Crystal record: La4Y2O9 (R3)

The starting structure is that of La2O3 (P-3m1), with 1/3 of the La replaced by Y in one ordered arrangement.

The DFT code relaxed the cell in PBEsol, with the DFT code's soft PAW datasets, plane waves to 420 eV, Gaussian smearing of 0.02 eV. That geometry also served for the hybrid B3LYP+D3(BJ)-ATM. A copy was also relaxed with the machine-learned potential MACE-MPA-0.

Computing times, on virtual CPUs of a shared Intel Xeon (Granite Rapids) server
Method | k-points | One run
PBEsol | 5×5×5 | 2.6 min on 1 CPU
r2SCAN | 5×5×5 | 1.7 min on 1 CPU
B3LYP+D3(BJ)-ATM | 3×3×3 | 6.1 min on 1 CPU
MACE-MPA-0 | n/a | under 1 s on 1 CPU
One run is the wall time to compute the 15-atom cell from scratch, at fixed geometry with those k-points, plus any analysis of its bands, orbitals and charges, which differs between methods.

In PBEsol, the conduction edge lies off the points of symmetry and was only roughly located, which at times puts the electron mass 10% or more off. In PBEsol, the valence edge lies off the points of symmetry and was only roughly located, which at times puts the hole mass 10% or more off.

The crystal is trigonal (R3). Its primitive cell in POSCAR format:
La4Y2O9
1.0
0 3.8222 -5.9588
3.3101 -1.9111 -5.9588
-3.3101 -1.9111 -5.9588
O Y La
9 2 4
Direct
0.5458 0.5458 0.5458
0.7927 0.1022 0.4475
0.6756 0.332 0.9925
0.2138 0.2138 0.2138
0.4475 0.7927 0.1022
0.332 0.9925 0.6756
0.8777 0.8777 0.8777
0.1022 0.4475 0.7927
0.9925 0.6756 0.332
0.088 0.088 0.088
0.7532 0.7532 0.7532
0.4153 0.4153 0.4153
0.9199 0.2526 0.5914
0.5914 0.9199 0.2526
0.2526 0.5914 0.9199

At 0 K, PBEsol finds no imaginary vibration at the zone centre, though MACE-MPA-0 finds almost no stiffness against one strain.

Property | Method and value
Band gap (eV) | PBEsol gives 3.93, B3LYP+D3(BJ)-ATM gives 5.90
Formation energy (eV/atom) | PBEsol gives −3.493, MACE-MPA-0 gives −3.595
Volume per atom (Å³) | PBEsol gives 15.08, MACE-MPA-0 gives 15.70
Bulk modulus (GPa) | PBEsol gives 128
Harmonic-mean electron mass (m_e) | PBEsol gives 1.110
Harmonic-mean hole mass (m_e) | PBEsol gives 2.46

In PBEsol the gap is indirect; the valence edge is mainly O p; the conduction edge is mainly La d and Y d.